Relaxed structures: Ta2N

In Ta2N, one Ta atom in 18 was replaced by V, Mo or W. All runs used one cell of 27 atoms, in which the atoms and the lattice relaxed.

V substituting for Ta in Ta2N (P-31m), 1 in 18, relaxed in r2SCAN:
27
Lattice="5.2826 0 -4.9291 2.6178 -4.5724 4.904 -2.6178 -4.5724 -4.904" pbc="T T T"
Ta 3.54 -6.09 -6.14
Ta 0.899 -4.572 -6.136
Ta 3.54 -3.055 -6.14
N -2.566 -4.572 -4.859
N 2.64 -4.572 -4.914
Ta 4.414 -7.635 -3.707
Ta 1.743 -6.091 -3.705
V -0.884 -4.572 -3.668
Ta 4.397 -4.572 -3.712
Ta 1.743 -3.054 -3.705
Ta 4.414 -1.509 -3.707
N 2.64 -7.616 -2.475
N -0.018 -6.081 -2.478
N 5.284 -6.097 -2.474
N -0.018 -3.064 -2.478
N 5.284 -3.048 -2.474
N 2.64 -1.529 -2.475
Ta 0.897 -7.632 -1.193
Ta 3.517 -6.091 -1.231
Ta 0.873 -4.572 -1.241
Ta 6.159 -4.572 -1.224
Ta 3.517 -3.053 -1.231
Ta 0.897 -1.512 -1.193
N 2.623 -4.572 -0.014
Ta 1.753 -6.116 1.197
Ta 4.377 -4.572 1.196
Ta 1.753 -3.028 1.197

V substituting for Ta in Ta2N (P-31m), 1 in 18, relaxed in PBEsol:
27
Lattice="5.2557 0 -4.9124 2.6031 -4.5473 4.886 -2.6031 -4.5473 -4.886" pbc="T T T"
Ta 3.521 -6.055 -6.122
Ta 0.891 -4.547 -6.112
Ta 3.521 -3.04 -6.122
N 2.628 -4.547 -4.898
N -2.547 -4.547 -4.84
Ta 4.392 -7.594 -3.692
Ta 1.736 -6.056 -3.69
V -0.876 -4.547 -3.651
Ta 4.375 -4.547 -3.697
Ta 1.736 -3.038 -3.69
Ta 4.392 -1.501 -3.692
N 2.627 -7.574 -2.465
N 5.256 -6.063 -2.465
N -0.019 -6.043 -2.474
N -0.019 -3.052 -2.474
N 5.256 -3.032 -2.465
N 2.627 -1.52 -2.465
Ta 0.89 -7.588 -1.193
Ta 3.499 -6.057 -1.23
Ta 0.869 -4.547 -1.238
Ta 6.13 -4.547 -1.224
Ta 3.499 -3.038 -1.23
Ta 0.89 -1.507 -1.193
N 2.609 -4.547 -0.013
Ta 1.743 -6.081 1.195
Ta 4.353 -4.547 1.196
Ta 1.743 -3.013 1.195

V substituting for Ta in Ta2N (P-31m), 1 in 18, relaxed in r2SCAN+SOC:
27
Lattice="5.2802 0 -4.926 2.6177 -4.569 4.9022 -2.6177 -4.569 -4.9022" pbc="T T T"
Ta 3.538 -6.086 -6.136
Ta 0.896 -4.569 -6.13
Ta 3.538 -3.052 -6.136
N -2.566 -4.569 -4.858
N 2.638 -4.569 -4.911
Ta 4.412 -7.629 -3.705
Ta 1.742 -6.087 -3.702
V -0.882 -4.569 -3.668
Ta 4.397 -4.569 -3.711
Ta 1.742 -3.051 -3.702
Ta 4.412 -1.509 -3.705
N 2.639 -7.611 -2.473
N -0.019 -6.075 -2.477
N 5.282 -6.093 -2.472
N -0.019 -3.063 -2.477
N 5.282 -3.045 -2.472
N 2.639 -1.527 -2.473
Ta 0.896 -7.626 -1.193
Ta 3.516 -6.087 -1.23
Ta 0.871 -4.569 -1.238
Ta 6.156 -4.569 -1.222
Ta 3.516 -3.051 -1.23
Ta 0.896 -1.512 -1.193
N 2.623 -4.569 -0.013
Ta 1.753 -6.112 1.196
Ta 4.377 -4.569 1.196
Ta 1.753 -3.025 1.196

V substituting for Ta in Ta2N (P-31m), 1 in 18, relaxed in HSE06:
27
Lattice="5.2691 0 -4.9159 2.6116 -4.5608 4.8914 -2.6116 -4.5608 -4.8914" pbc="T T T"
Ta 3.53 -6.074 -6.127
Ta 0.894 -4.561 -6.121
Ta 3.53 -3.048 -6.127
N 2.63 -4.561 -4.901
N -2.558 -4.561 -4.846
Ta 4.404 -7.616 -3.695
Ta 1.737 -6.075 -3.692
V -0.882 -4.561 -3.659
Ta 4.386 -4.561 -3.701
Ta 1.737 -3.047 -3.692
Ta 4.404 -1.506 -3.695
N 2.632 -7.597 -2.468
N -0.018 -6.061 -2.471
N 5.271 -6.081 -2.467
N -0.018 -3.06 -2.471
N 5.271 -3.04 -2.467
N 2.632 -1.525 -2.468
Ta 0.895 -7.612 -1.191
Ta 3.509 -6.076 -1.23
Ta 0.869 -4.561 -1.237
Ta 6.145 -4.561 -1.222
Ta 3.509 -3.046 -1.23
Ta 0.895 -1.51 -1.191
N 2.618 -4.561 -0.013
Ta 1.749 -6.103 1.195
Ta 4.367 -4.561 1.194
Ta 1.749 -3.019 1.195

Mo substituting for Ta in Ta2N (P-31m), 1 in 18, relaxed in r2SCAN:
27
Lattice="5.2778 0 -4.9405 2.6312 -4.5741 4.9323 -2.6312 -4.5741 -4.9323" pbc="T T T"
Ta 3.522 -6.093 -6.154
Ta 0.896 -4.574 -6.177
Ta 3.522 -3.055 -6.154
N -2.616 -4.574 -4.921
N 2.622 -4.574 -4.92
Ta 4.411 -7.637 -3.716
Ta 1.743 -6.094 -3.713
Mo -0.927 -4.574 -3.681
Ta 4.397 -4.574 -3.722
Ta 1.743 -3.054 -3.713
Ta 4.411 -1.511 -3.716
N 2.638 -7.62 -2.487
N -0.008 -6.109 -2.458
N 5.288 -6.101 -2.479
N -0.008 -3.04 -2.458
N 5.288 -3.047 -2.479
N 2.638 -1.528 -2.487
Ta 0.904 -7.639 -1.204
Ta 3.519 -6.092 -1.234
Ta 0.88 -4.574 -1.228
Ta 6.151 -4.574 -1.221
Ta 3.519 -3.057 -1.234
Ta 0.904 -1.509 -1.204
N 2.63 -4.574 -0.005
Ta 1.764 -6.121 1.203
Ta 4.386 -4.574 1.202
Ta 1.764 -3.028 1.203

Mo substituting for Ta in Ta2N (P-31m), 1 in 18, relaxed in PBEsol:
27
Lattice="5.2513 0 -4.9213 2.6178 -4.5494 4.9129 -2.6178 -4.5494 -4.9129" pbc="T T T"
Ta 3.502 -6.059 -6.135
Ta 0.885 -4.549 -6.149
Ta 3.502 -3.04 -6.135
N -2.599 -4.549 -4.899
N 2.611 -4.549 -4.904
Ta 4.39 -7.596 -3.698
Ta 1.737 -6.059 -3.696
Mo -0.911 -4.549 -3.669
Ta 4.376 -4.549 -3.705
Ta 1.737 -3.039 -3.696
Ta 4.39 -1.503 -3.698
N 2.626 -7.579 -2.475
N -0.009 -6.07 -2.453
N 5.26 -6.067 -2.469
N -0.009 -3.028 -2.453
N 5.26 -3.031 -2.469
N 2.626 -1.519 -2.475
Ta 0.894 -7.596 -1.203
Ta 3.501 -6.058 -1.231
Ta 0.874 -4.549 -1.224
Ta 6.122 -4.549 -1.22
Ta 3.501 -3.041 -1.231
Ta 0.894 -1.503 -1.203
N 2.617 -4.549 -0.004
Ta 1.754 -6.086 1.202
Ta 4.363 -4.549 1.203
Ta 1.754 -3.013 1.202

Mo substituting for Ta in Ta2N (P-31m), 1 in 18, relaxed in r2SCAN+SOC:
27
Lattice="5.2766 0 -4.9356 2.6312 -4.5728 4.9281 -2.6312 -4.5728 -4.9281" pbc="T T T"
Ta 0.894 -4.573 -6.171
Ta 3.521 -6.092 -6.148
Ta 3.521 -3.053 -6.148
N -2.616 -4.573 -4.917
N 2.621 -4.573 -4.916
Ta 4.409 -7.634 -3.713
Ta 1.742 -6.092 -3.709
Mo -0.928 -4.573 -3.679
Ta 4.396 -4.573 -3.719
Ta 1.742 -3.053 -3.709
Ta 4.409 -1.511 -3.713
N 2.638 -7.618 -2.484
N -0.008 -6.107 -2.456
N 5.287 -6.1 -2.476
N -0.008 -3.039 -2.456
N 5.287 -3.046 -2.476
N 2.638 -1.527 -2.484
Ta 0.903 -7.637 -1.203
Ta 3.519 -6.09 -1.232
Ta 0.88 -4.573 -1.226
Ta 6.151 -4.573 -1.22
Ta 3.519 -3.056 -1.232
Ta 0.903 -1.509 -1.203
N 2.63 -4.573 -0.005
Ta 1.764 -6.119 1.202
Ta 4.386 -4.573 1.201
Ta 1.764 -3.027 1.202

Mo substituting for Ta in Ta2N (P-31m), 1 in 18, relaxed in HSE06:
27
Lattice="5.2668 0 -4.9298 2.6225 -4.5633 4.9182 -2.6225 -4.5633 -4.9182" pbc="T T T"
Ta 0.897 -4.563 -6.165
Ta 3.516 -6.078 -6.144
Ta 3.516 -3.049 -6.144
N -2.604 -4.563 -4.905
N 2.617 -4.563 -4.907
Ta 4.401 -7.619 -3.706
Ta 1.738 -6.08 -3.702
Mo -0.938 -4.563 -3.661
Ta 4.387 -4.563 -3.713
Ta 1.738 -3.047 -3.702
Ta 4.401 -1.508 -3.706
N 2.633 -7.603 -2.483
N -0.008 -6.092 -2.454
N 5.277 -6.086 -2.474
N -0.008 -3.034 -2.454
N 5.277 -3.041 -2.474
N 2.633 -1.523 -2.483
Ta 0.907 -7.621 -1.201
Ta 3.513 -6.077 -1.235
Ta 0.881 -4.563 -1.228
Ta 6.141 -4.563 -1.221
Ta 3.513 -3.05 -1.235
Ta 0.907 -1.505 -1.201
N 2.623 -4.563 -0.007
Ta 1.758 -6.108 1.2
Ta 4.374 -4.563 1.196
Ta 1.758 -3.019 1.2

W substituting for Ta in Ta2N (P-31m), 1 in 18, relaxed in r2SCAN:
27
Lattice="5.2808 0 -4.9409 2.6325 -4.5698 4.9325 -2.6325 -4.5698 -4.9325" pbc="T T T"
Ta 3.52 -6.083 -6.16
Ta 0.882 -4.57 -6.16
Ta 3.52 -3.057 -6.16
N -2.612 -4.57 -4.919
N 2.627 -4.57 -4.925
Ta 4.411 -7.628 -3.713
Ta 1.749 -6.085 -3.713
W -0.917 -4.57 -3.696
Ta 4.401 -4.57 -3.723
Ta 1.749 -3.055 -3.713
Ta 4.411 -1.512 -3.713
N 2.64 -7.614 -2.482
N -0.009 -6.086 -2.467
N 5.291 -6.092 -2.477
N -0.009 -3.054 -2.467
N 5.291 -3.047 -2.477
N 2.64 -1.525 -2.482
Ta 0.896 -7.625 -1.212
Ta 3.524 -6.085 -1.232
Ta 0.882 -4.57 -1.219
Ta 6.162 -4.57 -1.22
Ta 3.524 -3.055 -1.232
Ta 0.896 -1.514 -1.212
N 2.635 -4.57 -0.002
Ta 1.764 -6.114 1.204
Ta 4.389 -4.57 1.206
Ta 1.764 -3.026 1.204

W substituting for Ta in Ta2N (P-31m), 1 in 18, relaxed in PBEsol:
27
Lattice="5.2556 0 -4.9212 2.6192 -4.5472 4.9121 -2.6192 -4.5472 -4.9121" pbc="T T T"
Ta 3.503 -6.052 -6.139
Ta 0.875 -4.547 -6.134
Ta 3.503 -3.042 -6.139
N -2.597 -4.547 -4.897
N 2.617 -4.547 -4.908
Ta 4.391 -7.59 -3.696
Ta 1.742 -6.054 -3.696
W -0.905 -4.547 -3.681
Ta 4.38 -4.547 -3.705
Ta 1.742 -3.04 -3.696
Ta 4.391 -1.504 -3.696
N 2.628 -7.576 -2.471
N -0.009 -6.055 -2.459
N 5.264 -6.062 -2.467
N -0.009 -3.04 -2.459
N 5.264 -3.033 -2.467
N 2.628 -1.518 -2.471
Ta 0.889 -7.586 -1.21
Ta 3.506 -6.054 -1.23
Ta 0.878 -4.547 -1.216
Ta 6.134 -4.547 -1.219
Ta 3.506 -3.04 -1.23
Ta 0.889 -1.509 -1.21
N 2.622 -4.547 -0.002
Ta 1.754 -6.081 1.202
Ta 4.368 -4.547 1.205
Ta 1.754 -3.013 1.202

W substituting for Ta in Ta2N (P-31m), 1 in 18, relaxed in r2SCAN+SOC:
27
Lattice="5.2797 0 -4.9361 2.6322 -4.5691 4.9279 -2.6322 -4.5691 -4.9279" pbc="T T T"
Ta 3.52 -6.082 -6.153
Ta 0.881 -4.569 -6.153
Ta 3.52 -3.056 -6.153
N -2.612 -4.569 -4.914
N 2.627 -4.569 -4.921
Ta 4.41 -7.626 -3.71
Ta 1.748 -6.084 -3.71
W -0.918 -4.569 -3.693
Ta 4.399 -4.569 -3.719
Ta 1.748 -3.054 -3.71
Ta 4.41 -1.512 -3.71
N 2.639 -7.613 -2.48
N -0.008 -6.086 -2.464
N 5.289 -6.092 -2.475
N -0.008 -3.052 -2.464
N 5.289 -3.046 -2.475
N 2.639 -1.525 -2.48
Ta 0.895 -7.624 -1.21
Ta 3.522 -6.084 -1.231
Ta 0.883 -4.569 -1.218
Ta 6.162 -4.569 -1.22
Ta 3.522 -3.055 -1.231
Ta 0.895 -1.514 -1.21
N 2.634 -4.569 -0.002
Ta 1.764 -6.112 1.203
Ta 4.389 -4.569 1.205
Ta 1.764 -3.027 1.203

W substituting for Ta in Ta2N (P-31m), 1 in 18, relaxed in HSE06:
27
Lattice="5.269 0 -4.9305 2.6251 -4.5598 4.9204 -2.6251 -4.5598 -4.9204" pbc="T T T"
Ta 3.512 -6.068 -6.15
Ta 0.882 -4.56 -6.148
Ta 3.512 -3.051 -6.15
N -2.603 -4.56 -4.906
N 2.622 -4.56 -4.913
Ta 4.401 -7.612 -3.704
Ta 1.745 -6.071 -3.702
W -0.922 -4.56 -3.68
Ta 4.39 -4.56 -3.714
Ta 1.745 -3.048 -3.702
Ta 4.401 -1.508 -3.704
N 2.634 -7.598 -2.477
N -0.009 -6.073 -2.462
N 5.279 -6.079 -2.472
N -0.009 -3.047 -2.462
N 5.279 -3.041 -2.472
N 2.634 -1.521 -2.477
Ta 0.896 -7.609 -1.21
Ta 3.516 -6.071 -1.233
Ta 0.882 -4.56 -1.219
Ta 6.15 -4.56 -1.221
Ta 3.516 -3.049 -1.233
Ta 0.896 -1.51 -1.21
N 2.629 -4.56 -0.003
Ta 1.759 -6.101 1.202
Ta 4.377 -4.56 1.204
Ta 1.759 -3.019 1.202
